Relaxed structures from a DFT study of interstitial H in Al2O3 (R-3c)

They can include metastable forms, forms that only their symmetry keeps from distorting, and reference structures, such as a clean host or a free molecule. Many lattices were held, and may come from another functional.

A supercell with the defect (32 Al, 1 H and 48 O atoms, charge -1), relaxed in r2SCAN:
81
Lattice="-4.7539 -8.2341 0 -9.5079 0 0 -4.7539 -2.7447 -8.6536" pbc="T T T"
Al -14.254 -8.234 -8.426
Al -9.512 -8.227 -8.426
Al -11.889 -4.123 -8.426
Al -7.131 -4.116 -8.144
O -13.339 -9.602 -7.577
O -8.58 -9.594 -7.572
O -15.903 -8.357 -7.571
O -11.155 -8.312 -7.58
O -13.507 -6.767 -7.581
O -8.785 -6.75 -7.577
O -6.147 -5.618 -7.623
O -10.993 -5.504 -7.581
O -13.531 -4.231 -7.576
O -8.924 -4.219 -7.624
O -11.172 -2.632 -7.571
O -6.325 -2.512 -7.622
Al -11.885 -6.861 -6.734
Al -7.137 -6.891 -6.717
Al -9.53 -2.725 -6.717
Al -4.726 -2.736 -6.716
H -7.131 -4.117 -6.491
Al -11.879 -9.577 -6.264
Al -14.24 -5.509 -6.264
Al -9.536 -5.499 -6.264
Al -16.639 -9.607 -6.247
O -15.017 -9.701 -5.4
O -10.231 -9.719 -5.403
O -7.861 -8.156 -5.4
O -12.621 -8.111 -5.409
O -15.185 -6.866 -5.403
O -10.436 -6.875 -5.409
O -7.937 -5.722 -5.359
O -12.598 -5.602 -5.409
O -10.239 -4.003 -5.404
O -5.339 -4.015 -5.357
O -12.777 -2.73 -5.4
O -8.116 -2.616 -5.357
Al -7.131 -4.118 -4.838
Al -14.27 -8.234 -4.554
Al -9.505 -8.241 -4.554
Al -11.881 -4.111 -4.554
Al -11.885 -6.862 -4.093
Al -7.14 -6.866 -4.065
Al -4.746 -2.751 -4.064
Al -9.507 -2.734 -4.065
O -6.393 -5.38 -3.274
O -8.595 -4.124 -3.275
O -6.405 -2.844 -3.273
O -10.97 -8.233 -3.249
O -6.219 -8.233 -3.219
O -13.53 -6.967 -3.249
O -8.789 -6.993 -3.225
O -11.155 -5.382 -3.249
O -3.81 -4.115 -3.226
O -11.151 -2.848 -3.219
O -4.023 -1.268 -3.22
O -8.794 -1.241 -3.225
Al -9.502 -5.488 -2.417
Al -4.759 -5.486 -2.417
Al -7.132 -1.378 -2.417
Al -2.377 -1.373 -2.306
Al -7.131 -4.117 -2.021
Al -14.268 -8.236 -1.91
Al -9.504 -8.238 -1.91
Al -11.884 -4.112 -1.91
O -12.615 -8.341 -1.078
O -7.869 -8.344 -1.052
O -10.24 -6.756 -1.078
O -5.474 -6.73 -1.102
O -12.8 -5.491 -1.078
O -8.043 -5.49 -1.107
O -10.222 -4.248 -1.102
O -5.486 -4.222 -1.107
O -7.865 -2.642 -1.108
O -3.104 -2.646 -1.054
O -10.421 -1.365 -1.052
O -5.698 -1.375 -1.101
Al -7.122 -6.857 -0.262
Al -9.509 -2.756 -0.262
Al -4.763 -2.739 -0.263
Al -11.885 -6.862 -0.234

A supercell with the defect (64 Al, 1 H and 96 O atoms, charge -1), relaxed in r2SCAN:
161
Lattice="9.5079 -5.4894 -4.3268 0 10.9788 -4.3268 9.5079 5.4894 4.3268" pbc="T T T"
O 7.938 5.724 -7.623
Al 9.539 5.504 -6.717
H 7.131 4.117 -6.49
Al 9.536 2.725 -6.263
Al 7.134 6.896 -6.263
Al 11.898 6.877 -6.251
O 8.788 -1.479 -5.412
O 8.59 1.368 -5.409
O 11.179 2.626 -5.408
O 8.926 4.221 -5.358
O 11.001 5.516 -5.404
O 6.143 5.619 -5.358
O 8.782 6.755 -5.409
O 13.542 6.754 -5.414
O 15.912 8.333 -5.386
O 6.398 8.368 -5.408
O 11.149 8.351 -5.412
Al 7.131 4.117 -4.841
Al 9.509 0.004 -4.566
Al 11.888 4.122 -4.566
Al 4.748 8.234 -4.566
Al 9.504 8.233 -4.566
Al 14.262 8.244 -4.583
Al 9.505 -2.739 -4.087
Al 7.122 1.378 -4.071
Al 11.892 1.371 -4.088
Al 4.763 5.494 -4.071
Al 9.508 5.479 -4.071
Al 14.266 5.49 -4.088
Al 2.374 9.609 -4.088
Al 7.128 9.613 -4.088
Al 11.881 9.601 -4.087
Al 16.639 9.606 -3.813
O 7.854 -2.811 -3.25
O 7.87 2.851 -3.267
O 5.665 4.109 -3.267
O 7.857 5.39 -3.267
O 0.77 6.955 -3.25
O 17.626 8.104 -3.296
O 12.769 8.207 -3.25
O 14.844 9.502 -3.296
O 10.446 -4.102 -3.246
O 10.237 -1.256 -3.246
O 8.053 0.009 -3.24
O 12.808 0.003 -3.247
O 5.472 1.24 -3.228
O 10.241 1.263 -3.245
O 12.62 2.851 -3.245
O 10.451 4.119 -3.228
O 15.182 4.11 -3.249
O 3.112 5.373 -3.24
O 12.621 5.373 -3.241
O 5.469 6.992 -3.228
O 10.228 6.97 -3.24
O 14.987 6.968 -3.244
O 3.298 8.244 -3.241
O 8.047 8.237 -3.245
O 0.733 9.495 -3.244
O 5.482 9.504 -3.245
O 10.231 9.493 -3.246
O 3.111 11.093 -3.249
O 7.855 11.091 -3.247
O 12.591 11.098 -3.246
Al 7.124 -1.353 -2.402
Al 11.885 -1.365 -2.406
Al 4.761 2.748 -2.412
Al 9.501 2.749 -2.412
Al 14.264 2.74 -2.405
Al 11.871 6.846 -2.402
Al 16.636 6.827 -2.39
Al 2.397 6.858 -2.402
Al 7.13 6.854 -2.412
Al 4.757 10.983 -2.405
Al 9.501 10.975 -2.406
Al 14.233 10.999 -2.39
Al 7.131 4.117 -2.014
Al 4.747 0.004 -1.921
Al 9.506 0.005 -1.922
Al 14.268 -0.005 -1.915
Al 2.382 4.116 -1.922
Al 11.885 4.11 -1.921
Al 16.645 4.098 -1.925
Al 4.76 8.238 -1.921
Al 9.505 8.23 -1.922
Al 14.23 8.219 -1.936
Al 7.131 12.359 -1.915
Al 11.865 12.355 -1.925
O 3.829 -1.369 -1.081
O 8.587 -1.366 -1.078
O 13.318 -1.375 -1.098
O 1.649 -0.106 -1.081
O 6.4 -0.101 -1.08
O 11.149 -0.107 -1.082
O 15.899 -0.107 -1.06
O 4.024 1.487 -1.08
O 8.776 1.485 -1.079
O 13.528 1.481 -1.082
O 1.464 2.749 -1.082
O 10.961 2.742 -1.08
O 15.717 2.736 -1.087
O 6.213 2.751 -1.096
O 4.029 4.008 -1.079
O 8.773 4.005 -1.096
O 13.533 4.001 -1.081
O 1.654 5.597 -1.078
O 6.406 5.595 -1.096
O 11.149 5.593 -1.08
O 15.916 5.555 -1.077
O 13.323 6.846 -1.081
O 3.843 6.859 -1.08
O 8.587 6.858 -1.079
O 6.407 8.122 -1.08
O 11.151 8.12 -1.078
O 4.03 9.72 -1.081
O 8.779 9.709 -1.082
O 13.528 9.718 -1.082
O 6.214 10.976 -1.081
O 10.963 10.969 -1.085
O 8.793 12.221 -1.098
O 13.492 12.258 -1.077
O 11.149 13.84 -1.087
O 8.596 15.103 -1.06
O 15.831 8 -1.031
Al 16.648 1.367 -0.256
Al 9.499 13.718 -0.256
Al 2.381 1.378 -0.239
Al 7.127 1.387 -0.238
Al 11.877 1.373 -0.239
Al 4.769 5.485 -0.238
Al 9.497 5.479 -0.238
Al 14.264 5.484 -0.239
Al 7.134 9.6 -0.239
Al 11.888 9.603 -0.239
Al 9.493 2.749 0.238
Al 14.26 2.741 0.239
Al 4.765 2.756 0.238
Al 7.135 6.847 0.238
Al 11.88 6.856 0.239
Al 9.514 10.978 0.239
O 5.674 1.376 1.079
O 10.418 1.375 1.08
O 15.18 1.377 1.082
O 3.113 2.641 1.08
O 7.855 2.639 1.096
O 12.607 2.637 1.078
O 5.489 4.229 1.096
O 10.233 4.226 1.079
O 14.981 4.224 1.085
O 8.048 5.483 1.096
O 12.798 5.485 1.082
O 5.486 6.749 1.079
O 10.237 6.747 1.08
O 7.861 8.335 1.08
O 12.612 8.34 1.081
O 10.433 9.603 1.081
O 7.863 10.845 1.081
Al 11.879 4.118 1.922
Al 9.514 8.23 1.921
Al 7.131 4.117 2.014
Al 9.5 5.486 2.412
O 8.789 6.994 3.228

A supercell with the defect (32 Al, 1 H and 48 O atoms, charge -1), relaxed in HSE06:
81
Lattice="-4.7509 -8.2288 0 -9.5018 0 0 -4.7509 -2.7429 -8.6486" pbc="T T T"
Al -14.246 -8.229 -8.42
Al -9.506 -8.222 -8.42
Al -11.882 -4.12 -8.42
Al -7.127 -4.114 -8.14
O -13.331 -9.596 -7.572
O -8.575 -9.588 -7.567
O -15.893 -8.352 -7.566
O -11.148 -8.307 -7.576
O -13.499 -6.762 -7.577
O -8.78 -6.745 -7.573
O -6.142 -5.613 -7.619
O -10.986 -5.5 -7.577
O -13.522 -4.228 -7.572
O -8.917 -4.217 -7.619
O -11.165 -2.63 -7.567
O -6.322 -2.51 -7.618
Al -11.878 -6.857 -6.731
Al -7.133 -6.886 -6.713
Al -9.523 -2.723 -6.713
Al -4.724 -2.734 -6.713
H -7.127 -4.114 -6.486
Al -11.871 -9.572 -6.26
Al -14.232 -5.505 -6.26
Al -9.53 -5.495 -6.26
Al -16.628 -9.601 -6.242
O -15.007 -9.696 -5.396
O -10.225 -9.712 -5.4
O -7.856 -8.151 -5.397
O -12.613 -8.106 -5.406
O -15.175 -6.862 -5.4
O -10.429 -6.87 -5.406
O -7.932 -5.719 -5.355
O -12.59 -5.599 -5.406
O -10.233 -4 -5.401
O -5.336 -4.012 -5.354
O -12.769 -2.729 -5.396
O -8.111 -2.615 -5.354
Al -7.127 -4.115 -4.833
Al -14.261 -8.228 -4.553
Al -9.499 -8.236 -4.553
Al -11.873 -4.108 -4.553
Al -11.878 -6.857 -4.09
Al -7.136 -6.862 -4.061
Al -9.501 -2.732 -4.061
Al -4.743 -2.748 -4.06
O -6.389 -5.376 -3.273
O -8.59 -4.122 -3.273
O -6.401 -2.842 -3.271
O -10.963 -8.227 -3.247
O -6.215 -8.228 -3.217
O -13.521 -6.963 -3.247
O -8.783 -6.989 -3.223
O -11.148 -5.379 -3.248
O -3.808 -4.112 -3.223
O -11.144 -2.846 -3.217
O -4.021 -1.266 -3.218
O -8.789 -1.24 -3.223
Al -9.497 -5.484 -2.417
Al -4.756 -5.483 -2.417
Al -7.127 -1.377 -2.416
Al -2.376 -1.372 -2.305
Al -7.127 -4.114 -2.019
Al -14.258 -8.231 -1.908
Al -9.498 -8.232 -1.907
Al -11.877 -4.109 -1.908
O -12.607 -8.336 -1.077
O -7.864 -8.339 -1.052
O -10.234 -6.752 -1.077
O -5.47 -6.726 -1.102
O -12.792 -5.487 -1.077
O -8.038 -5.487 -1.107
O -10.216 -4.246 -1.101
O -5.482 -4.22 -1.107
O -7.86 -2.64 -1.107
O -3.101 -2.644 -1.053
O -10.415 -1.364 -1.052
O -5.695 -1.374 -1.101
Al -7.118 -6.853 -0.264
Al -9.503 -2.754 -0.264
Al -4.76 -2.737 -0.264
Al -11.878 -6.858 -0.234

A supercell with the defect (32 Al, 1 H and 48 O atoms, charge -1), relaxed in PBEsol:
81
Lattice="-4.7727 -8.2666 0 -9.5455 0 0 -4.7727 -2.7555 -8.6721" pbc="T T T"
Al -14.312 -8.266 -8.44
Al -9.55 -8.26 -8.441
Al -11.936 -4.139 -8.44
Al -7.159 -4.132 -8.175
O -13.39 -9.639 -7.594
O -8.613 -9.632 -7.588
O -15.967 -8.391 -7.587
O -11.201 -8.346 -7.597
O -13.562 -6.791 -7.597
O -8.822 -6.774 -7.594
O -6.169 -5.642 -7.642
O -11.035 -5.526 -7.597
O -13.586 -4.25 -7.593
O -8.962 -4.236 -7.643
O -11.216 -2.641 -7.588
O -6.35 -2.518 -7.641
Al -11.932 -6.888 -6.75
Al -7.167 -6.915 -6.734
Al -9.565 -2.736 -6.734
Al -4.747 -2.749 -6.733
H -7.159 -4.133 -6.504
Al -16.705 -9.645 -6.258
Al -11.925 -9.618 -6.274
Al -14.3 -5.53 -6.274
Al -9.572 -5.518 -6.275
O -10.27 -9.759 -5.414
O -15.075 -9.742 -5.411
O -7.891 -8.187 -5.411
O -12.67 -8.142 -5.421
O -15.247 -6.894 -5.414
O -10.478 -6.901 -5.42
O -7.969 -5.748 -5.367
O -12.648 -5.626 -5.421
O -10.279 -4.017 -5.415
O -5.357 -4.031 -5.365
O -12.83 -2.741 -5.411
O -8.15 -2.625 -5.366
Al -7.159 -4.134 -4.833
Al -14.326 -8.267 -4.568
Al -9.542 -8.273 -4.568
Al -11.929 -4.128 -4.568
Al -11.932 -6.889 -4.099
Al -7.168 -6.895 -4.071
Al -4.763 -2.76 -4.07
Al -9.547 -2.744 -4.071
O -11.012 -8.265 -3.256
O -13.584 -6.996 -3.255
O -11.2 -5.401 -3.256
O -6.42 -5.397 -3.284
O -8.626 -4.141 -3.284
O -6.433 -2.858 -3.282
O -6.242 -8.267 -3.226
O -8.824 -7.024 -3.23
O -3.823 -4.13 -3.23
O -11.197 -2.86 -3.226
O -4.039 -1.27 -3.226
O -8.831 -1.244 -3.23
Al -9.54 -5.51 -2.426
Al -4.777 -5.507 -2.426
Al -7.161 -1.383 -2.426
Al -2.387 -1.378 -2.317
Al -7.16 -4.133 -2.019
Al -14.324 -8.268 -1.91
Al -9.542 -8.271 -1.91
Al -11.931 -4.128 -1.91
O -12.664 -8.376 -1.08
O -7.899 -8.381 -1.052
O -10.28 -6.781 -1.081
O -5.495 -6.754 -1.106
O -12.853 -5.513 -1.08
O -8.077 -5.511 -1.11
O -10.26 -4.267 -1.106
O -5.507 -4.241 -1.11
O -7.895 -2.651 -1.11
O -3.114 -2.653 -1.054
O -10.466 -1.37 -1.052
O -5.724 -1.382 -1.106
Al -7.151 -6.883 -0.266
Al -9.545 -2.767 -0.265
Al -4.783 -2.751 -0.266
Al -11.932 -6.889 -0.237
